Relaxed structures: Sr4SnTe5

In Sr4SnTe5, every Te atom was replaced by S or Se. Each began in the structure of Sr4SnTe5, and the atoms and the lattice relaxed within its symmetry.

Sr4SnTe5 (R-3m), relaxed in HSE06 (our DFT code):
{"group": "R-3m", "cell": {"a": 4.693, "c": 57.564}, "sites": [["Sn", "3a", 0, 0, 0], ["Sr", "6c", 0, 0, 0.2005], ["Sr", "6c", 0, 0, 0.3986], ["Te", "3b", 0, 0, 0.5], ["Te", "6c", 0, 0, 0.099], ["Te", "6c", 0, 0, 0.3023]]}

Sr4SnTe5 (R-3m), relaxed in OFR2 (VASP):
{"group": "R-3m", "cell": {"a": 4.639, "c": 56.948}, "sites": [["Sn", "3a", 0, 0, 0], ["Sr", "6c", 0, 0, 0.2005], ["Sr", "6c", 0, 0, 0.3986], ["Te", "3b", 0, 0, 0.5], ["Te", "6c", 0, 0, 0.099], ["Te", "6c", 0, 0, 0.3022]]}

Sr4SnTe5 (R-3m), relaxed in PBEsol0 (our DFT code):
{"group": "R-3m", "cell": {"a": 4.637, "c": 56.933}, "sites": [["Sn", "3a", 0, 0, 0], ["Sr", "6c", 0, 0, 0.2005], ["Sr", "6c", 0, 0, 0.3986], ["Te", "3b", 0, 0, 0.5], ["Te", "6c", 0, 0, 0.099], ["Te", "6c", 0, 0, 0.3023]]}

Sr4SnTe5 (R-3m), relaxed in LDA (SIESTA):
{"group": "R-3m", "cell": {"a": 4.591, "c": 56.356}, "sites": [["Sn", "3a", 0, 0, 0], ["Sr", "6c", 0, 0, 0.2004], ["Sr", "6c", 0, 0, 0.3988], ["Te", "3b", 0, 0, 0.5], ["Te", "6c", 0, 0, 0.0992], ["Te", "6c", 0, 0, 0.3018]]}

Sr4SnS5 (R-3m), relaxed in PBEsol (our DFT code):
{"group": "R-3m", "cell": {"a": 4.2, "c": 51.429}, "sites": [["S", "3b", 0, 0, 0.5], ["S", "6c", 0, 0, 0.0994], ["S", "6c", 0, 0, 0.3009], ["Sn", "3a", 0, 0, 0], ["Sr", "6c", 0, 0, 0.2003], ["Sr", "6c", 0, 0, 0.3991]]}

Sr4SnS5 (R-3m), relaxed in r2SCAN (our DFT code):
{"group": "R-3m", "cell": {"a": 4.252, "c": 52.013}, "sites": [["S", "3b", 0, 0, 0.5], ["S", "6c", 0, 0, 0.0993], ["S", "6c", 0, 0, 0.3009], ["Sn", "3a", 0, 0, 0], ["Sr", "6c", 0, 0, 0.2003], ["Sr", "6c", 0, 0, 0.399]]}

Sr4SnS5 (R-3m), relaxed in OFR2 (VASP):
{"group": "R-3m", "cell": {"a": 4.209, "c": 51.494}, "sites": [["S", "3b", 0, 0, 0.5], ["S", "6c", 0, 0, 0.0994], ["S", "6c", 0, 0, 0.3009], ["Sn", "3a", 0, 0, 0], ["Sr", "6c", 0, 0, 0.2003], ["Sr", "6c", 0, 0, 0.399]]}

Sr4SnS5 (R-3m), relaxed in PBEsol0 (our DFT code):
{"group": "R-3m", "cell": {"a": 4.201, "c": 51.464}, "sites": [["S", "3b", 0, 0, 0.5], ["S", "6c", 0, 0, 0.0994], ["S", "6c", 0, 0, 0.301], ["Sn", "3a", 0, 0, 0], ["Sr", "6c", 0, 0, 0.2003], ["Sr", "6c", 0, 0, 0.3991]]}

Sr4SnSe5 (R-3m), relaxed in PBEsol (our DFT code):
{"group": "R-3m", "cell": {"a": 4.356, "c": 53.387}, "sites": [["Se", "3b", 0, 0, 0.5], ["Se", "6c", 0, 0, 0.0993], ["Se", "6c", 0, 0, 0.3012], ["Sn", "3a", 0, 0, 0], ["Sr", "6c", 0, 0, 0.2003], ["Sr", "6c", 0, 0, 0.399]]}

Sr4SnSe5 (R-3m), relaxed in r2SCAN (our DFT code):
{"group": "R-3m", "cell": {"a": 4.411, "c": 53.997}, "sites": [["Se", "3b", 0, 0, 0.5], ["Se", "6c", 0, 0, 0.0993], ["Se", "6c", 0, 0, 0.3012], ["Sn", "3a", 0, 0, 0], ["Sr", "6c", 0, 0, 0.2004], ["Sr", "6c", 0, 0, 0.3989]]}

Sr4SnSe5 (R-3m), relaxed in OFR2 (VASP):
{"group": "R-3m", "cell": {"a": 4.362, "c": 53.422}, "sites": [["Se", "3b", 0, 0, 0.5], ["Se", "6c", 0, 0, 0.0993], ["Se", "6c", 0, 0, 0.3012], ["Sn", "3a", 0, 0, 0], ["Sr", "6c", 0, 0, 0.2003], ["Sr", "6c", 0, 0, 0.399]]}

Sr4SnSe5 (R-3m), relaxed in PBEsol0 (our DFT code):
{"group": "R-3m", "cell": {"a": 4.357, "c": 53.416}, "sites": [["Se", "3b", 0, 0, 0.5], ["Se", "6c", 0, 0, 0.0993], ["Se", "6c", 0, 0, 0.3013], ["Sn", "3a", 0, 0, 0], ["Sr", "6c", 0, 0, 0.2003], ["Sr", "6c", 0, 0, 0.399]]}

Sr4SnSe5 (R-3m), relaxed in LDA (SIESTA):
{"group": "R-3m", "cell": {"a": 4.322, "c": 52.997}, "sites": [["Se", "3b", 0, 0, 0.5], ["Se", "6c", 0, 0, 0.0995], ["Se", "6c", 0, 0, 0.3008], ["Sn", "3a", 0, 0, 0], ["Sr", "6c", 0, 0, 0.2002], ["Sr", "6c", 0, 0, 0.3992]]}
